Computed properties of BaSrZn4O6 (C2/m)

BaSrZn4O6 was built from SrCa2O3 (P-3m1) by replacing 50% of the Sr by Ba in an ordered pattern, then replacing Ca by Zn.

How was it computed?
Structure relaxed by PBEsol in the program Quantum ESPRESSO. Also run on that structure: G0W0@HSE06 (VASP). Relaxed separately: the machine-learned potential PET-OMat-S.

Computing times, on virtual CPUs of a shared Intel Xeon server
Method | k-points | One run
PBEsol (Quantum ESPRESSO) | 9×6×9 | 3.4 min on 16 CPUs
HSE06 (VASP) | 5×3×5 | not given
G0W0@HSE06 (VASP) | 3×2×3 | not given
evGW0@PBEsol (VASP) | 3×2×3 | not given
PET-OMat-S | n/a | under 1 s on 1 CPU
One run is the wall time to compute the 12-atom cell from scratch, at fixed geometry with those k-points, plus any analysis of its bands, orbitals and charges, which differs between methods.

The cell's proportions changed by 34% as it relaxed. A machine-learned potential finds that this structure, once disturbed, distorts and gains at least 107 meV per atom. The G0W0@HSE06 k-mesh misses a band edge, which was reached by a step of 0.31 eV along the PBEsol bands.

Where are the atoms?
The crystal is monoclinic, C2/m (No. 12), with a = 16.132 Å, b = 3.090 Å, c = 6.915 Å, β = 102.8°. Its sites are O 4i (0.2604, 0, 0.317), 4i (0.4033, 0, 0.166), 4i (0.0932, 0, 0.375); Zn 4i (0.1677, 0, 0.770), 4i (0.3222, 0, 0.616); Ba 2a (0, 0, 0); Sr 2d (0, 1/2, 1/2).

What does the calculation predict?
Band gap (eV): PBEsol gives 1.31, G0W0@HSE06 gives 3.28
Formation energy (eV/atom): PBEsol gives −1.671
Volume per atom (Å³): PBEsol gives 14.00, PET-OMat-S gives 15.05

In PBEsol the gap is nearly direct; the valence edge is mainly O p. The self-consistent evGW0@PBEsol in the program VASP gives a band gap of 2.92 eV.

What is known of its stability?
At 0 K, PET-OMat-S finds it unstable, with imaginary vibration at the zone centre (down to 174i cm⁻¹).